Relaxed structures: WMoSe2Te2

Biaxial strain was applied to WMoSe2Te2 in the (0001) plane. Positive strain is tensile. The atoms and the rest of the lattice relaxed, so that the only stress is the imposed one.

WMoSe2Te2 (P3m1), -0.5% biaxial strain in the (0001) plane, relaxed in PBE+D3(BJ) (GPAW):
{"group": "P3m1", "cell": {"a": 3.364, "c": 13.203}, "sites": [["Mo", "1a", 0, 0, 0.2432], ["Se", "1a", 0, 0, 0.6199], ["Se", "1b", "1/3", "2/3", 0.1201], ["Te", "1a", 0, 0, 0.8873], ["Te", "1b", "1/3", "2/3", 0.3855], ["W", "1b", "1/3", "2/3", 0.744]]}

WMoSe2Te2 (P3m1), -1% biaxial strain in the (0001) plane, relaxed in PBE+D3(BJ) (GPAW):
{"group": "P3m1", "cell": {"a": 3.347, "c": 13.231}, "sites": [["Mo", "1a", 0, 0, 0.2431], ["Se", "1a", 0, 0, 0.6197], ["Se", "1b", "1/3", "2/3", 0.1199], ["Te", "1a", 0, 0, 0.8875], ["Te", "1b", "1/3", "2/3", 0.3858], ["W", "1b", "1/3", "2/3", 0.744]]}

WMoSe2Te2 (P3m1), -1.5% biaxial strain in the (0001) plane, relaxed in PBE+D3(BJ) (GPAW):
{"group": "P3m1", "cell": {"a": 3.331, "c": 13.26}, "sites": [["Mo", "1a", 0, 0, 0.2431], ["Se", "1a", 0, 0, 0.6195], ["Se", "1b", "1/3", "2/3", 0.1197], ["Te", "1a", 0, 0, 0.8878], ["Te", "1b", "1/3", "2/3", 0.386], ["W", "1b", "1/3", "2/3", 0.744]]}

WMoSe2Te2 (P3m1), -1.5% biaxial strain in the (0001) plane, other dimensions held, relaxed in PBE+D3(BJ) (GPAW):
{"group": "P3m1", "cell": {"a": 3.331, "c": 13.176}, "sites": [["Mo", "1a", 0, 0, 0.2431], ["Se", "1a", 0, 0, 0.6187], ["Se", "1b", "1/3", "2/3", 0.119], ["Te", "1a", 0, 0, 0.8885], ["Te", "1b", "1/3", "2/3", 0.3867], ["W", "1b", "1/3", "2/3", 0.744]]}
